Relaxed structures: NiSi

In NiSi, every Ni atom was replaced by Co, Ru or Pt. Each began in the structure of NiSi, and the atoms and the lattice relaxed within its symmetry.

PtSi (P213), held on the lattice of NiSi, relaxed in PBEsol (VASP):
{"group": "P2_13", "cell": {"a": 4.469}, "sites": [["Pt", "4a", 0.1769, 0.1769, 0.1769], ["Si", "4a", 0.1626, 0.3374, 0.6626]]}
